Relaxed structures: ScAg2Al

Films of ScAg2Al with (110) faces were cut to different thicknesses. Each has the bulk's composition, and bare surfaces. The in-plane lattice was held at the bulk's, and all atoms relaxed.

The (110) surface of ScAg2Al (Fm-3m), 4.6 Å film, relaxed in PBEsol (GPAW):
8
Lattice="4.6029 0 0 0 6.5095 0 0 0 15.3024" pbc="T T F"
Sc 2.301 0 6.495
Ag 0 1.765 6.453
Ag 0 4.745 6.453
Al 2.301 3.255 6.783
Al 0 0 8.519
Ag 2.301 1.49 8.849
Sc 0 3.255 8.808
Ag 2.301 5.02 8.849

The (110) surface of ScAg2Al (Fm-3m), 6.9 Å film, relaxed in PBEsol (GPAW):
12
Lattice="4.6029 0 0 0 6.5095 0 0 0 17.6048" pbc="T T F"
Sc 2.301 0 6.399
Ag 0 1.683 6.503
Ag 0 4.827 6.503
Al 2.301 3.255 6.696
Al 0 0 8.802
Ag 2.301 1.479 8.802
Sc 0 3.255 8.802
Ag 2.301 5.031 8.802
Al 2.301 3.255 10.909
Ag 0 1.683 11.102
Ag 0 4.827 11.102
Sc 2.301 0 11.205

The (110) surface of ScAg2Al (Fm-3m), 9.2 Å film, relaxed in PBEsol (GPAW):
16
Lattice="4.6029 0 0 0 6.5095 0 0 0 19.9072" pbc="T T F"
Sc 2.301 0 6.411
Ag 0 1.68 6.487
Ag 0 4.829 6.487
Al 2.301 3.255 6.647
Al 0 0 8.804
Ag 2.301 1.552 8.802
Sc 0 3.255 8.781
Ag 2.301 4.958 8.802
Sc 2.301 0 11.126
Ag 0 1.703 11.105
Al 2.301 3.255 11.104
Ag 0 4.807 11.105
Al 0 0 13.26
Ag 2.301 1.574 13.42
Ag 2.301 4.935 13.42
Sc 0 3.255 13.496
